Crystal record: CsRbSCl6 (P4/nmm)

CsRbSCl6 was modelled from CsRbTeCl6 (F-43m; itself made from Rb2TeCl6 by substitution) by replacing Te by S, then rearranging the Rb and Cs atoms into a pattern of space group P4/nmm.

How was it computed?
PBEsol: plane-wave DFT (Quantum ESPRESSO), gave the structure
HSE06@PBE: hybrid DFT (GPAW), at the PBEsol geometry
PET-MAD-S 1.6: machine-learned potential, relaxed for itself

Computing times, on virtual CPUs of a shared server
Method | k-points | One run
PBEsol (Quantum ESPRESSO) | 3×3×2 | 2.7 min on 4 CPUs
LAK (VASP) | 3×3×2 | not given
HSE06@PBE (GPAW) | 2×2×1 | not given
PET-MAD-S 1.6 | n/a | under 1 s on 1 CPU
One run is the wall time to compute the 18-atom cell from scratch, at fixed geometry with those k-points, plus any analysis of its bands, orbitals and charges, which differs between methods.

The HSE06@PBE k-mesh misses a band edge, which was reached by a step of 0.37 eV along the PBEsol bands. The formation energy's elemental references include the S8 molecule.

Where are the atoms?
The crystal is tetragonal (P4/nmm). Its primitive cell in POSCAR format:
CsRbSCl6
1.0
5.0057 5.0057 0
5.0057 -5.0057 0
0 0 -9.9796
Cl Rb Cs S
12 2 2 2
Direct
0.7314 0.2686 0.5095
0.2314 0.7686 0.9905
0 0 0.2254
0.5 0.5 0.7386
0 0 0.7614
0.5 0.5 0.2746
0.2686 0.7314 0.5095
0.7686 0.2314 0.9905
0.2686 0.2686 0.5095
0.7686 0.7686 0.9905
0.7314 0.7314 0.5095
0.2314 0.2314 0.9905
0 0.5 0.75
0.5 0 0.75
0.5 0 0.25
0 0.5 0.25
0 0 0.9909
0.5 0.5 0.5091

What does the calculation predict?
Property | PBEsol | HSE06@PBE | PET-MAD-S 1.6
Band gap (eV) | 2.21 | 3.03 | n/a
Formation energy (eV/atom) | −1.134 | n/a | −1.242
Volume per atom (Å³) | 27.78 | n/a | 28.84
Bulk modulus (GPa) | n/a | n/a | 13

In PBEsol the gap is indirect; the valence edge is mainly Cl p; the conduction edge is mainly S p and Cl p.

What is known of its stability?
At 0 K, PET-MAD-S 1.6 finds no imaginary vibration in a supercell of 72 atoms.